Relaxed structures: Ga2SeS

Films of Ga2SeS were cut with (100) or (110) faces. Each has the bulk's composition, and bare surfaces. Indices refer to the conventional cell of the ordered crystal (Pmn21). The in-plane lattice was held at the bulk's, and all atoms relaxed.

Ga2SeS (Pmn21), relaxed in r2SCAN (VASP):
{"group": "Pmn2_1", "cell": {"a": 3.74, "b": 9.177, "c": 5.692}, "sites": [["Ga", "2a", 0, 0.6216, 0.0847], ["Ga", "2a", 0, 0.8734, 0.9393], ["S", "2a", 0, 0.4308, 0.811], ["Se", "2a", 0, 0.1008, 0.165]]}

Ga2SeS (Pmn21), relaxed in PBEsol (VASP):
{"group": "Pmn2_1", "cell": {"a": 3.72, "b": 9.354, "c": 5.433}, "sites": [["Ga", "2a", 0, 0.6235, 0.0893], ["Ga", "2a", 0, 0.8703, 0.9335], ["S", "2a", 0, 0.4238, 0.8331], ["Se", "2a", 0, 0.1012, 0.1441]]}

The (100) surface of Ga2SeS (Pmn21), 9.3 Å film, relaxed in r2SCAN (VASP) (doubtful):
20
Lattice="9.1761 0 0 0 5.6913 0 0 0 20.4406" pbc="T T F"
Se 8.402 4.073 6.157
S 5.105 1.549 6.33
Ga 1.077 2.886 6.802
Ga 3.528 2.934 6.886
Ga 7.986 5.254 8.238
Ga 5.733 0.532 8.276
Se 0.875 0.971 8.291
S 3.95 4.609 8.384
S 5.259 1.735 10.22
Ga 1.193 2.46 10.22
Ga 3.514 3.299 10.22
Se 8.307 3.805 10.22
Se 0.875 0.971 12.15
S 3.95 4.609 12.056
Ga 5.733 0.532 12.164
Ga 7.986 5.254 12.202
Ga 1.077 2.886 13.638
Ga 3.528 2.934 13.555
S 5.105 1.549 14.11
Se 8.402 4.073 14.283

The (100) surface of Ga2SeS (Pmn21), 9.3 Å film, relaxed in PBEsol (VASP):
20
Lattice="9.3539 0 0 0 5.4339 0 0 0 20.4406" pbc="T T F"
Se 8.554 3.799 6.164
S 5.235 1.576 6.35
Ga 1.113 2.738 6.869
Ga 3.571 2.837 6.953
Ga 8.106 4.964 8.249
Ga 5.867 0.542 8.291
Se 0.89 0.789 8.301
S 3.973 4.544 8.414
S 5.448 1.796 10.22
Ga 1.256 2.292 10.22
Ga 3.57 3.173 10.22
Se 8.468 3.5 10.22
S 3.973 4.544 12.026
Ga 5.867 0.542 12.15
Se 0.89 0.789 12.139
Ga 8.106 4.964 12.191
Ga 3.571 2.837 13.488
Ga 1.113 2.738 13.572
S 5.235 1.576 14.091
Se 8.554 3.799 14.277

The (110) surface of Ga2SeS (Pmn21), 10.4 Å film, relaxed in r2SCAN (VASP):
24
Lattice="5.6913 0 0 0 9.9093 0 0 0 22.3415" pbc="T T F"
Se 3.976 1.339 6.222
S 4.507 6.164 6.468
Ga 2.885 9.644 7.509
Ga 0.079 4.746 7.582
Ga 5.243 2.367 7.977
Ga 3.4 7.288 8.076
Se 0.967 0.509 8.813
S 1.765 5.708 8.838
Se 3.767 2.836 9.931
S 4.632 7.574 10.044
Ga 2.441 0.936 10.76
Ga 0.485 5.959 10.763
Ga 5.287 3.803 11.582
Ga 3.33 8.689 11.578
S 1.787 7.074 12.297
Se 0.922 1.903 12.411
Se 3.813 4.23 13.528
S 4.61 8.94 13.504
Ga 0.554 7.36 14.265
Ga 2.398 2.372 14.364
Ga 0.04 5.004 14.832
Ga 2.924 9.902 14.76
S 1.661 8.484 15.873
Se 1.131 3.399 16.119

The (110) surface of Ga2SeS (Pmn21), 10.4 Å film, relaxed in PBEsol (VASP):
24
Lattice="5.4339 0 0 0 10.0665 0 0 0 22.3415" pbc="T T F"
Se 3.737 1.458 6.213
S 4.375 6.391 6.453
Ga 0.076 4.903 7.615
Ga 2.761 9.878 7.55
Ga 4.947 2.518 7.99
Ga 3.295 7.508 8.087
Se 0.811 0.576 8.814
S 1.801 5.813 8.857
Se 3.449 2.917 9.935
S 4.569 7.784 10.03
Ga 2.285 0.927 10.782
Ga 0.498 6.043 10.776
Ga 5.002 3.887 11.559
Ga 3.215 8.838 11.566
S 1.852 7.096 12.311
Se 0.732 1.897 12.406
Se 3.528 4.238 13.528
S 4.518 9.067 13.484
Ga 0.578 7.373 14.254
Ga 2.23 2.296 14.352
Ga 2.793 9.978 14.727
Ga 0.044 5.003 14.791
S 1.658 8.49 15.888
Se 1.02 3.356 16.129
